Relaxed structures: ZrTiNbN3

In ZrTiNbN3, every Nb atom was replaced by V, Mo or Hf. Each began in the structure of ZrTiNbN3, and the atoms and the lattice relaxed within its symmetry.

ZrTiNbN3 (Imm2), relaxed in TM (VASP):
{"group": "Imm2", "cell": {"a": 3.109, "b": 4.419, "c": 9.403}, "sites": [["N", "2b", 0, 0.5, 0.0085], ["N", "2b", 0, 0.5, 0.3247], ["N", "2b", 0, 0.5, 0.6666], ["Nb", "2a", 0, 0, 0.3315], ["Ti", "2a", 0, 0, 0.6715], ["Zr", "2a", 0, 0, 0.9973]]}

ZrTiNbN3 (Imm2), relaxed in HSE06 (our DFT code):
{"group": "Imm2", "cell": {"a": 3.099, "b": 4.385, "c": 9.365}, "sites": [["N", "2b", 0, 0.5, 0.0095], ["N", "2b", 0, 0.5, 0.3253], ["N", "2b", 0, 0.5, 0.6645], ["Nb", "2a", 0, 0, 0.3289], ["Ti", "2a", 0, 0, 0.6745], ["Zr", "2a", 0, 0, 0.9973]]}

ZrTiVN3 (Imm2), relaxed in r2SCAN (our DFT code):
{"group": "Imm2", "cell": {"a": 3.054, "b": 4.339, "c": 9.198}, "sites": [["N", "2b", 0, 0.5, 0.0027], ["N", "2b", 0, 0.5, 0.3245], ["N", "2b", 0, 0.5, 0.6741], ["Ti", "2a", 0, 0, 0.6734], ["V", "2a", 0, 0, 0.3278], ["Zr", "2a", 0, 0, 0.9976]]}

ZrTiVN3 (Imm2), relaxed in HSE06 (our DFT code):
{"group": "Imm2", "cell": {"a": 3.027, "b": 4.328, "c": 9.135}, "sites": [["N", "2b", 0, 0.5, 0.0042], ["N", "2b", 0, 0.5, 0.3214], ["N", "2b", 0, 0.5, 0.674], ["Ti", "2a", 0, 0, 0.6733], ["V", "2a", 0, 0, 0.3322], ["Zr", "2a", 0, 0, 0.9949]]}

ZrTiMoN3 (Imm2), unstable to distortion according to a learned potential, relaxed in r2SCAN (our DFT code):
{"group": "Imm2", "cell": {"a": 3.06, "b": 4.399, "c": 9.39}, "sites": [["Mo", "2a", 0, 0, 0.3361], ["N", "2b", 0, 0.5, 0.0128], ["N", "2b", 0, 0.5, 0.3193], ["N", "2b", 0, 0.5, 0.6666], ["Ti", "2a", 0, 0, 0.6732], ["Zr", "2a", 0, 0, 0.9922]]}

ZrTiMoN3 (Imm2), unstable to distortion according to a learned potential, relaxed in HSE06 (our DFT code):
{"group": "Imm2", "cell": {"a": 3.038, "b": 4.374, "c": 9.326}, "sites": [["Mo", "2a", 0, 0, 0.3404], ["N", "2b", 0, 0.5, 0.0142], ["N", "2b", 0, 0.5, 0.3158], ["N", "2b", 0, 0.5, 0.6674], ["Ti", "2a", 0, 0, 0.6716], ["Zr", "2a", 0, 0, 0.9906]]}

ZrTiHfN3 (Imm2), relaxed in TM (VASP):
{"group": "Imm2", "cell": {"a": 3.155, "b": 4.46, "c": 9.454}, "sites": [["Hf", "2a", 0, 0, 0.3321], ["N", "2b", 0, 0.5, 0.0011], ["N", "2b", 0, 0.5, 0.3266], ["N", "2b", 0, 0.5, 0.6719], ["Ti", "2a", 0, 0, 0.6656], ["Zr", "2a", 0, 0, 0.0027]]}

ZrTiHfN3 (Imm2), relaxed in HSE06 (our DFT code):
{"group": "Imm2", "cell": {"a": 3.145, "b": 4.446, "c": 9.447}, "sites": [["Hf", "2a", 0, 0, 0.3312], ["N", "2b", 0, 0.5, 0.0022], ["N", "2b", 0, 0.5, 0.3268], ["N", "2b", 0, 0.5, 0.6709], ["Ti", "2a", 0, 0, 0.6653], ["Zr", "2a", 0, 0, 0.0037]]}

ZrTiHfN3 (Imm2), held on the lattice of ZrTiNbN3, relaxed in PBEsol (our DFT code):
{"group": "Imm2", "cell": {"a": 3.09, "b": 4.393, "c": 9.335}, "sites": [["Hf", "2a", 0, 0, 0.3326], ["N", "2b", 0, 0.5, 0.0039], ["N", "2b", 0, 0.5, 0.3253], ["N", "2b", 0, 0.5, 0.6705], ["Ti", "2a", 0, 0, 0.6656], ["Zr", "2a", 0, 0, 0.002]]}

ZrTiHfN3 (Imm2), held on the lattice of ZrTiNbN3, relaxed in r2SCAN (our DFT code):
{"group": "Imm2", "cell": {"a": 3.112, "b": 4.418, "c": 9.424}, "sites": [["Hf", "2a", 0, 0, 0.3319], ["N", "2b", 0, 0.5, 0.0022], ["N", "2b", 0, 0.5, 0.3262], ["N", "2b", 0, 0.5, 0.6714], ["Ti", "2a", 0, 0, 0.6653], ["Zr", "2a", 0, 0, 0.0031]]}

ZrTiHfN3 (Imm2), held on the lattice of ZrTiNbN3, relaxed in HSE06 (our DFT code):
{"group": "Imm2", "cell": {"a": 3.098, "b": 4.385, "c": 9.369}, "sites": [["Hf", "2a", 0, 0, 0.3317], ["N", "2b", 0, 0.5, 0.0032], ["N", "2b", 0, 0.5, 0.3259], ["N", "2b", 0, 0.5, 0.6707], ["Ti", "2a", 0, 0, 0.6652], ["Zr", "2a", 0, 0, 0.0033]]}
